Relaxed structures: Sr2Cu4GaSn3

One point defect at a time was put into Sr2Cu4GaSn3: Sn vacancy (4-fold site); Sn vacancy (5-fold site); Xe interstitial. The perfect cell has 30 atoms. Its lattice was held, and the atoms relaxed.

Sr2Cu4GaSn3 (P-4m2), relaxed in r2SCAN:
{"group": "P-4m2", "cell": {"a": 4.466, "c": 10.645}, "sites": [["Cu", "1a", 0, 0, 0], ["Cu", "1b", 0.5, 0.5, 0], ["Cu", "2g", 0, 0.5, 0.3739], ["Ga", "1c", 0.5, 0.5, 0.5], ["Sn", "1d", 0, 0, 0.5], ["Sn", "2g", 0, 0.5, 0.1279], ["Sr", "2g", 0, 0.5, 0.753]]}

Sr2Cu4GaSn3 (P-4m2), relaxed in PBEsol:
{"group": "P-4m2", "cell": {"a": 4.428, "c": 10.546}, "sites": [["Cu", "1a", 0, 0, 0], ["Cu", "1b", 0.5, 0.5, 0], ["Cu", "2g", 0, 0.5, 0.3734], ["Ga", "1c", 0.5, 0.5, 0.5], ["Sn", "1d", 0, 0, 0.5], ["Sn", "2g", 0, 0.5, 0.1286], ["Sr", "2g", 0, 0.5, 0.7531]]}

A neutral Sn vacancy (4-fold site) in Sr2Cu4GaSn3 (P-4m2), 30-atom cell, relaxed in r2SCAN:
{"group": "C222", "cell": {"a": 6.316, "b": 18.948, "c": 10.645}, "sites": [["Cu", "2a", 0, 0, 0], ["Cu", "2b", 0, 0.5, 0], ["Cu", "4g", 0, 0.1576, 0], ["Cu", "4g", 0, 0.3432, 0], ["Cu", "4k", 0.25, 0.25, 0.3616], ["Cu", "8l", 0.2495, 0.0837, 0.6106], ["Ga", "2c", 0, 0.5, 0.5], ["Ga", "4h", 0, 0.1677, 0.5], ["Sn", "4h", 0, 0.3245, 0.5], ["Sn", "4k", 0.25, 0.25, 0.1137], ["Sn", "8l", 0.2494, 0.0796, 0.861], ["Sr", "4k", 0.25, 0.25, 0.7616], ["Sr", "8l", 0.2485, 0.0835, 0.2598]]}

A neutral Sn vacancy (4-fold site) in Sr2Cu4GaSn3 (P-4m2), 30-atom cell, relaxed in PBEsol:
{"group": "C222", "cell": {"a": 6.262, "b": 18.787, "c": 10.546}, "sites": [["Cu", "2a", 0, 0, 0], ["Cu", "2b", 0, 0.5, 0], ["Cu", "4g", 0, 0.1563, 0], ["Cu", "4g", 0, 0.3444, 0], ["Cu", "4k", 0.25, 0.25, 0.3608], ["Cu", "8l", 0.2444, 0.0822, 0.609], ["Ga", "2c", 0, 0.5, 0.5], ["Ga", "4h", 0, 0.1682, 0.5], ["Sn", "4h", 0, 0.3255, 0.5], ["Sn", "4k", 0.25, 0.25, 0.1126], ["Sn", "8l", 0.2495, 0.0791, 0.8589], ["Sr", "4k", 0.25, 0.25, 0.7619], ["Sr", "8l", 0.2485, 0.0839, 0.2596]]}

A neutral Sn vacancy (5-fold site) in Sr2Cu4GaSn3 (P-4m2), 30-atom cell, relaxed in r2SCAN:
29
Lattice="4.466 4.466 0 -8.932 4.466 0 0 0 10.645" pbc="T T T"
Cu -4.466 4.466 0.018
Cu -2.233 6.699 0.013
Sn 2.233 4.466 1.163
Sn -2.212 4.443 1.316
Sn -6.72 4.489 1.316
Sr -4.486 2.258 2.602
Sr -4.446 6.674 2.602
Sr 0 2.233 2.699
Cu 2.233 4.466 3.86
Cu -6.692 4.464 3.975
Cu -2.24 4.468 3.975
Ga -2.295 2.228 5.313
Sn 0.025 4.562 5.312
Ga -6.637 6.704 5.313
Sn -4.491 8.836 5.312
Sn -4.466 4.466 5.39
Ga -2.233 6.699 5.405
Cu 0 2.233 6.391
Cu -4.446 2.241 6.802
Cu -4.486 6.691 6.802
Sr 2.233 4.466 8.041
Sr -2.202 4.447 8.078
Sr -6.73 4.485 8.078
Sn 0.119 6.597 9.484
Sn -4.585 6.801 9.484
Cu 0.025 0.427 10.577
Cu 1.771 2.21 10.568
Cu -1.771 2.256 10.568
Cu -0.025 4.039 10.577

A neutral Sn vacancy (5-fold site) in Sr2Cu4GaSn3 (P-4m2), 30-atom cell, relaxed in PBEsol:
29
Lattice="4.4283 4.4283 0 -8.8565 4.4283 0 0 0 10.5458" pbc="T T T"
Cu -4.428 4.428 0.013
Cu -2.214 6.642 0.008
Sn 2.214 4.428 1.163
Sn -2.19 4.401 1.304
Sn -6.666 4.456 1.304
Sr -4.448 2.236 2.584
Sr -4.408 6.62 2.584
Sr 0 2.214 2.661
Cu 2.214 4.428 3.824
Cu -6.639 4.43 3.929
Cu -2.217 4.427 3.929
Ga -2.25 2.21 5.271
Sn -4.428 4.428 5.334
Sn 0.022 4.492 5.272
Ga -6.607 6.646 5.271
Ga -2.214 6.642 5.343
Sn -4.45 8.792 5.272
Cu 0 2.214 6.464
Cu -4.409 2.217 6.739
Cu -4.448 6.64 6.739
Sr -6.667 4.441 8.001
Sr -2.19 4.416 8.001
Sr 2.214 4.428 7.963
Sn 0.126 6.533 9.395
Sn -4.554 6.751 9.395
Cu 0.022 0.424 10.449
Cu -1.755 2.233 10.438
Cu 1.755 2.195 10.438
Cu -0.022 4.004 10.449

A neutral Xe interstitial in Sr2Cu4GaSn3 (P-4m2), 30-atom cell, relaxed in r2SCAN:
31
Lattice="4.466 4.466 0 -8.932 4.466 0 0 0 10.645" pbc="T T T"
Sn -4.593 4.911 0.148
Cu -0.193 4.771 0.179
Sn 1.885 4.101 1.612
Xe -7.512 4.255 1.64
Sn -2.223 4.878 1.875
Sr -0.44 2.25 2.721
Sr -4.385 2.415 2.69
Sr -4.869 6.619 3.073
Cu 2.055 4.548 4.075
Cu -2.415 4.502 4.293
Cu -6.962 4.554 4.308
Ga 1.886 2.341 5.422
Sn -4.705 4.414 5.389
Sn -0.118 4.563 5.371
Ga -2.329 6.796 5.382
Sn -0.258 0.193 5.45
Ga -2.392 2.26 5.452
Cu -4.688 6.762 6.459
Cu -0.2 2.37 6.847
Cu -0.123 6.757 6.76
Sr -2.366 4.617 7.713
Sr 2.018 4.549 7.943
Sr -6.784 4.718 7.999
Sn -4.405 7.021 8.934
Sn -4.5 2.43 9.298
Sn -0.112 2.412 9.471
Cu -2.277 3.662 10.345
Cu -2.291 6.246 10.283
Cu 2.39 2.431 10.427
Cu 3.874 4.505 10.405
Cu -2.459 1.449 10.617

A neutral Xe interstitial in Sr2Cu4GaSn3 (P-4m2), 30-atom cell, relaxed in PBEsol:
31
Lattice="4.4283 4.4283 0 -8.8565 4.4283 0 0 0 10.5458" pbc="T T T"
Cu -0.187 4.736 0.173
Sn -4.581 4.871 0.171
Sn 1.863 4.052 1.61
Xe -7.452 4.207 1.596
Sn -2.184 4.852 1.877
Sr -0.437 2.211 2.694
Sr -4.336 2.407 2.672
Sr -4.816 6.571 3.044
Cu 2.058 4.514 4.048
Cu -6.904 4.514 4.184
Cu -2.404 4.448 4.268
Sn -4.687 4.379 5.335
Sn -0.114 4.51 5.314
Ga -2.333 6.743 5.313
Sn -0.226 0.185 5.409
Ga -2.365 2.235 5.415
Ga 1.877 2.31 5.363
Cu -4.664 6.696 6.396
Cu -0.137 6.691 6.685
Cu -0.194 2.347 6.8
Sr -2.351 4.589 7.629
Sr 2.006 4.508 7.873
Sr -6.723 4.679 7.932
Sn -4.364 6.964 8.843
Sn -4.455 2.413 9.197
Sn -0.114 2.396 9.392
Cu -2.277 3.663 10.239
Cu -2.274 6.227 10.204
Cu 2.367 2.386 10.337
Cu 3.852 4.459 10.331
Cu -2.431 1.451 10.537
